Relaxed structures: LaScIn6

Biaxial strain was applied to LaScIn6 in the (001) plane. Positive strain is tensile. The atoms and the rest of the lattice relaxed, so that the only stress is the imposed one.

LaScIn6 (P4/mmm), +1.2% biaxial strain in the (001) plane, relaxed in PBEsol (VASP):
{"group": "P4/mmm", "cell": {"a": 4.655, "c": 9.033}, "sites": [["In", "1c", 0.5, 0.5, 0], ["In", "1d", 0.5, 0.5, 0.5], ["In", "4i", 0, 0.5, 0.2639], ["La", "1a", 0, 0, 0], ["Sc", "1b", 0, 0, 0.5]]}

LaScIn6 (P4/mmm), +2.4% biaxial strain in the (001) plane, relaxed in PBEsol (VASP):
{"group": "P4/mmm", "cell": {"a": 4.71, "c": 8.948}, "sites": [["In", "1c", 0.5, 0.5, 0], ["In", "1d", 0.5, 0.5, 0.5], ["In", "4i", 0, 0.5, 0.2641], ["La", "1a", 0, 0, 0], ["Sc", "1b", 0, 0, 0.5]]}

LaScIn6 (P4/mmm), +3.6% biaxial strain in the (001) plane, relaxed in PBEsol (VASP):
{"group": "P4/mmm", "cell": {"a": 4.765, "c": 8.861}, "sites": [["In", "1c", 0.5, 0.5, 0], ["In", "1d", 0.5, 0.5, 0.5], ["In", "4i", 0, 0.5, 0.2643], ["La", "1a", 0, 0, 0], ["Sc", "1b", 0, 0, 0.5]]}

LaScIn6 (P4/mmm), +3.6% biaxial strain in the (001) plane, other dimensions held, relaxed in PBEsol (VASP):
{"group": "P4/mmm", "cell": {"a": 4.765, "c": 9.113}, "sites": [["In", "1c", 0.5, 0.5, 0], ["In", "1d", 0.5, 0.5, 0.5], ["In", "4i", 0, 0.5, 0.2643], ["La", "1a", 0, 0, 0], ["Sc", "1b", 0, 0, 0.5]]}
